MgBeZn4S6 (Cm)

This crystal was derived from MgHg2S3 (Cmc21) by replacing 50% of the Mg by Be in an ordered pattern, then replacing Hg by Zn.

How was it computed?
Structure relaxed by HSE06 in the program VASP. Relaxed separately: r2SCAN (VASP) and the machine-learned potential PET-MAD-S 1.6.

Computing times, on virtual CPUs of a shared Intel Xeon server
Method | k-points | One run
HSE06 (VASP) | 3×3×3 | not given
r2SCAN (VASP) | 5×5×4 | not given
TASK (GPAW) | 5×5×4 | 6.9 min on 2 CPUs
revTPSS (VASP) | 5×5×4 | not given
r2SCANh (VASP) | 3×3×2 | not given
PET-MAD-S 1.6 | n/a | under 1 s on 1 CPU
One run is the wall time to compute the 12-atom cell from scratch, at fixed geometry with those k-points, plus any analysis of its bands, orbitals and charges, which differs between methods. Semilocal runs correct the energies, forces and stresses of HSE06 (VASP) for a coarse k-mesh, and a single run's time leaves them out.

The formation energy's elemental references include the S8 molecule. The HSE06 k-mesh is coarse, which can put its gap about 0.05 eV off.

Where are the atoms?
The crystal is monoclinic (Cm). Its primitive cell in POSCAR format:
MgBeZn4S6
1.0
5.6864 -3.2831 -0.001
5.6864 3.2831 0.001
0 0.0019 6.2093
Be Mg S Zn
1 1 6 4
Direct
0.1698 0.8302 0.0017
0.8422 0.1578 0.5007
0.1768 0.8232 0.6604
0.8584 0.1416 0.1076
0.4753 0.8331 0.1205
0.4902 0.1672 0.6233
0.1669 0.5247 0.1205
0.8328 0.5098 0.6233
0.4908 0.8337 0.4994
0.4972 0.1666 0.0008
0.1663 0.5092 0.4994
0.8334 0.5028 0.0008

What does the calculation predict?
Property | HSE06 | r2SCAN | PET-MAD-S 1.6
Band gap (eV) | 3.86 | 3.31 | n/a
Formation energy (eV/atom) | −1.060 | −1.114 | −1.153
Volume per atom (Å³) | 19.32 | 19.10 | 19.15
Bulk modulus (GPa) | n/a | n/a | 75
Harmonic-mean electron mass (m_e) | 0.240 | 0.247 | n/a
Harmonic-mean hole mass (m_e) | 0.57 | 0.59 | n/a

In HSE06 the gap is direct; the valence edge is mainly S p; the conduction edge is mainly S s and Zn s.

What is known of its stability?
At 0 K, PET-MAD-S 1.6 finds no imaginary vibration at the zone centre.